Relaxed structures: Au3In2Ag

Hydrostatic pressure was applied to Au3In2Ag. The atoms and the lattice relaxed at each pressure.

Au3In2Ag (C2/m), unstable to distortion according to a learned potential, relaxed in r2SCAN (VASP) (doubtful: two programs disagree under PBEsol):
{"group": "C2/m", "cell": {"a": 9.528, "b": 5.221, "c": 5.677, "beta": 123.12}, "sites": [["Ag", "2a", 0, 0, 0], ["Au", "2c", 0, 0, 0.5], ["Au", "4i", 0.1912, 0.5, 0.9778], ["In", "4i", 0.1466, 0.5, 0.4341]]}

Au3In2Ag (C2/m), unstable to distortion according to a learned potential, relaxed in rev-vdW-DF2 (CP2K):
{"group": "C2/m", "cell": {"a": 9.69, "b": 5.203, "c": 5.697, "beta": 123.45}, "sites": [["Ag", "2a", 0, 0, 0], ["Au", "2c", 0, 0, 0.5], ["Au", "4i", 0.1958, 0.5, 0.9773], ["In", "4i", 0.1433, 0.5, 0.4245]]}

Au3In2Ag (C2/m), at 2 GPa, relaxed in r2SCAN (VASP):
{"group": "C2/m", "cell": {"a": 9.379, "b": 5.154, "c": 5.664, "beta": 122.75}, "sites": [["Ag", "2a", 0, 0, 0], ["Au", "2c", 0, 0, 0.5], ["Au", "4i", 0.1857, 0.5, 0.9836], ["In", "4i", 0.1501, 0.5, 0.4486]]}

Au3In2Ag (C2/m), at 2 GPa, relaxed in PBEsol (VASP):
{"group": "C2/m", "cell": {"a": 9.321, "b": 5.032, "c": 5.63, "beta": 122.86}, "sites": [["Ag", "2a", 0, 0, 0], ["Au", "2c", 0, 0, 0.5], ["Au", "4i", 0.1826, 0.5, 0.9909], ["In", "4i", 0.1519, 0.5, 0.4596]]}

Au3In2Ag (C2/m), at 2 GPa, relaxed in rev-vdW-DF2 (CP2K):
{"group": "C2/m", "cell": {"a": 9.586, "b": 5.137, "c": 5.675, "beta": 123.25}, "sites": [["Ag", "2a", 0, 0, 0], ["Au", "2c", 0, 0, 0.5], ["Au", "4i", 0.1921, 0.5, 0.9796], ["In", "4i", 0.1457, 0.5, 0.4328]]}

Au3In2Ag (C2/m), at 4 GPa, relaxed in r2SCAN (VASP):
{"group": "C2/m", "cell": {"a": 8.925, "b": 5.199, "c": 5.67, "beta": 121.38}, "sites": [["Ag", "2a", 0, 0, 0], ["Au", "2c", 0, 0, 0.5], ["Au", "4i", 0.173, 0.5, 0.9918], ["In", "4i", 0.1596, 0.5, 0.4775]]}

Au3In2Ag (C2/m), at 4 GPa, relaxed in PBEsol (VASP):
{"group": "C2/m", "cell": {"a": 8.979, "b": 5.063, "c": 5.628, "beta": 121.91}, "sites": [["Ag", "2a", 0, 0, 0], ["Au", "2c", 0, 0, 0.5], ["Au", "4i", 0.1737, 0.5, 0.9964], ["In", "4i", 0.1591, 0.5, 0.4809]]}

Au3In2Ag (C2/m), at 4 GPa, relaxed in rev-vdW-DF2 (CP2K) (doubtful: it relaxed to a cell whose proportions differ from the given one's by over 8%):
{"group": "C2/m", "cell": {"a": 9.465, "b": 5.068, "c": 5.666, "beta": 123.03}, "sites": [["Ag", "2a", 0, 0, 0], ["Au", "2c", 0, 0, 0.5], ["Au", "4i", 0.1867, 0.5, 0.9868], ["In", "4i", 0.1492, 0.5, 0.4482]]}

Au3In2Ag (C2/m), at 6 GPa, relaxed in r2SCAN (VASP) (doubtful: two programs disagree under PBEsol):
{"group": "C2/m", "cell": {"a": 8.913, "b": 5.141, "c": 5.648, "beta": 121.47}, "sites": [["Ag", "2a", 0, 0, 0], ["Au", "2c", 0, 0, 0.5], ["Au", "4i", 0.172, 0.5, 0.9932], ["In", "4i", 0.16, 0.5, 0.4804]]}

Au3In2Ag (C2/m), at 6 GPa, relaxed in PBEsol (VASP) (doubtful: two programs disagree under PBEsol):
{"group": "C2/m", "cell": {"a": 8.971, "b": 5.015, "c": 5.607, "beta": 122.03}, "sites": [["Ag", "2a", 0, 0, 0], ["Au", "2c", 0, 0, 0.5], ["Au", "4i", 0.1726, 0.5, 0.9975], ["In", "4i", 0.1596, 0.5, 0.4836]]}

Au3In2Ag (C2/m), at 6 GPa, relaxed in rev-vdW-DF2 (CP2K):
{"group": "C2/m", "cell": {"a": 9.103, "b": 5.08, "c": 5.674, "beta": 122.08}, "sites": [["Ag", "2a", 0, 0, 0], ["Au", "2c", 0, 0, 0.5], ["Au", "4i", 0.1759, 0.5, 0.9954], ["In", "4i", 0.1575, 0.5, 0.476]]}
